NbFePt2 (P4/mmm)

This crystal was derived from NbPt (P4/mmm) by replacing 50% of the Nb by Zn in an ordered pattern, then replacing Zn by Fe.

We optimised the atoms and lattice with plane-wave r2SCAN in our DFT code, keeping the symmetry. For comparison we relaxed it with the hybrid HSE06 (our DFT code), PBEsol (our DFT code) and the machine-learned potential PET-OMat-S.

Computing times, on virtual CPUs of a shared AMD EPYC server
Method | k-points | One run
r2SCAN (our DFT code) | 10×10×9 | 71 s on 1 CPU
r2SCAN (VASP) | 10×10×9 | not given
PBEsol (our DFT code) | 10×10×9 | 34 s on 1 CPU
r2SCAN+SOC (VASP) | 10×10×9 | not given
r2SCAN+rVV10 (our DFT code) | 10×10×9 | 40 s on 1 CPU
MS-B86bl (VASP) | 10×10×9 | not given
HSE06 (our DFT code) | 8×8×7 | 65 s on 6 CPUs
PET-OMat-S | n/a | under 1 s on 1 CPU
PBEsol+DMFT (w2dynamics) | 14×14×14 | not given
One run is the wall time to compute the 4-atom cell from scratch, at fixed geometry with those k-points, plus any analysis of its bands, orbitals and charges, which differs between methods. DMFT's k-points and times are for primitive cells, which can have fewer atoms, and one run covers its bands and all the iterations of its loop.

r2SCAN tends to overstate a metal's moments. HSE06 tends to make a metal's bands too wide and its moments too large, so a GGA is often nearer to measurement. The density of states is a broadened average over interpolated bands, and can be 20% or more from the value at the Fermi level itself. The spins were started parallel, and another order may lie lower.

Property | r2SCAN | HSE06 | PBEsol | PET-OMat-S
Formation energy (eV/atom) | −0.459 | −0.573 | −0.485 | −0.452
Spin moment per atom (μB) | 0.37 | 0.50 | 0.23 | n/a
Volume per atom (Å³) | 14.91 | 15.16 | 14.28 | 14.84
Bulk modulus (GPa) | n/a | 218 | 262 | 159
Density of states at E_F (states/eV per atom) | 0.86 | 0.54 | 0.56 | n/a
Shear modulus (GPa) | n/a | n/a | 147 | 110
Debye temperature from elasticity (K) | n/a | n/a | 418 | 362
Highest phonon at Γ (cm⁻¹) | 201 | 211 | 205 | 199

It has no band gap in r2SCAN, and the states at the Fermi level are mainly Nb d and Fe d. It has none in HSE06 either. mBEEF in the program VASP has no result, as its relaxation didn't settle in 14 steps. Dynamical mean-field theory (PBEsol+DMFT in w2dynamics; U = 6.6 eV and J = 0.82 eV on Fe d; U = 3 eV and J = 0.48 eV on Nb d) describes the paramagnet at 600 K. Such results depend on U and J. The paramagnet is a metal whose quasiparticles are damped, so its mass enhancement is rough. It has a mass enhancement of 2.3 and unscreened d moments of up to 1.2 μB.

At 0 K, r2SCAN finds no imaginary vibration at the zone centre.

The crystal is tetragonal (P4/mmm). Its primitive cell in extended XYZ format, in Å:
4
Lattice="2.7367 -2.7367 0 2.7367 2.7367 0 0 0 3.9821" pbc="T T T"
Fe 0 0 0
Nb 2.737 0 0
Pt 1.368 1.368 1.991
Pt 1.368 -1.368 1.991